Relaxed structures: Lu2Ti2O7

In Lu2Ti2O7, every Ti atom was replaced by Zr, Hf or Pb. Each began in the structure of Lu2Ti2O7, and the atoms and the lattice relaxed within its symmetry.

Lu2Zr2O7 (Fd-3m), relaxed in PBEsol (VASP):
{"group": "Fd-3m", "origin": 2, "cell": {"a": 10.298}, "sites": [["Lu", "16d", 0, 0, 0.5], ["O", "8b", 0.125, 0.125, 0.625], ["O", "48f", 0.0955, 0.375, 0.375], ["Zr", "16c", 0, 0, 0]]}

Lu2Pb2O7 (Fd-3m), relaxed in PBEsol (VASP):
{"group": "Fd-3m", "origin": 2, "cell": {"a": 10.496}, "sites": [["Lu", "16c", 0, 0, 0], ["O", "8a", 0.125, 0.125, 0.125], ["O", "48f", 0.1043, 0.375, 0.875], ["Pb", "16d", 0, 0, 0.5]]}

Lu2Hf2O7 (Fd-3m), held on the lattice of Lu2Ti2O7, relaxed in PBEsol (VASP):
{"group": "Fd-3m", "origin": 2, "cell": {"a": 9.918}, "sites": [["Hf", "16d", 0, 0, 0.5], ["Lu", "16c", 0, 0, 0], ["O", "8a", 0.125, 0.125, 0.125], ["O", "48f", 0.0975, 0.375, 0.875]]}
